Relaxed structures: Mg2SnSiO6

Biaxial strain was applied to Mg2SnSiO6 in the (10-10) plane. Positive strain is tensile. The atoms and the rest of the lattice relaxed, so that the only stress is the imposed one.

Mg2SnSiO6 (R3), +0.75% biaxial strain in the (10-10) plane, relaxed in PBE (VASP):
10
Lattice="-4.6257 -2.5621 1.4553 -4.6257 2.5622 1.4555 -4.6317 -0.0001 -2.9298" pbc="T T T"
O -8.04 -1.019 -1.631
O -5.889 1.123 -1.418
O -5.887 -1.799 -0.261
O -8.041 1.935 -0.067
Si -11.746 0 -0.021
Mg -8.873 0.002 -0.007
Mg -4.967 -0.005 -0.014
Sn -2.053 -0.002 0.003
O -8.032 -0.913 1.671
O -5.888 0.678 1.651

Mg2SnSiO6 (R3), +1.5% biaxial strain in the (10-10) plane, relaxed in PBE (VASP):
10
Lattice="-4.6578 -2.5811 1.4417 -4.6578 2.5813 1.442 -4.6709 -0.0002 -2.9249" pbc="T T T"
O -8.096 -1.029 -1.631
O -5.936 1.134 -1.426
O -5.93 -1.818 -0.268
O -8.098 1.952 -0.077
Si -11.829 0.001 -0.044
Mg -8.942 0.003 -0.016
Mg -5.012 -0.011 -0.03
Sn -2.078 -0.004 0.005
O -8.079 -0.916 1.65
O -5.933 0.688 1.631

Mg2SnSiO6 (R3), +2.25% biaxial strain in the (10-10) plane, relaxed in PBE (VASP):
10
Lattice="-4.6896 -2.6002 1.4271 -4.6896 2.6003 1.4272 -4.7107 -0.0001 -2.9219" pbc="T T T"
O -8.152 -1.038 -1.633
O -5.983 1.144 -1.435
O -5.974 -1.839 -0.276
Si -11.912 0.002 -0.071
O -8.154 1.97 -0.089
Mg -9.011 0.004 -0.027
Mg -5.059 -0.017 -0.049
Sn -2.102 -0.006 0.007
O -8.125 -0.918 1.627
O -5.977 0.698 1.61

Mg2SnSiO6 (R3), +2.25% biaxial strain in the (10-10) plane, other dimensions held, relaxed in PBE (VASP):
10
Lattice="-4.6966 -2.6003 1.4682 -4.6966 2.6003 1.4682 -4.6966 0 -2.9365" pbc="T T T"
O -8.141 -1.036 -1.624
O -5.974 1.142 -1.428
O -5.975 -1.842 -0.247
O -8.146 1.967 -0.061
Si -11.911 0.002 -0.009
Mg -9.008 0.001 0.01
Mg -5.073 -0.012 -0.01
Sn -2.104 -0.003 0.01
O -8.133 -0.919 1.688
O -5.983 0.7 1.672
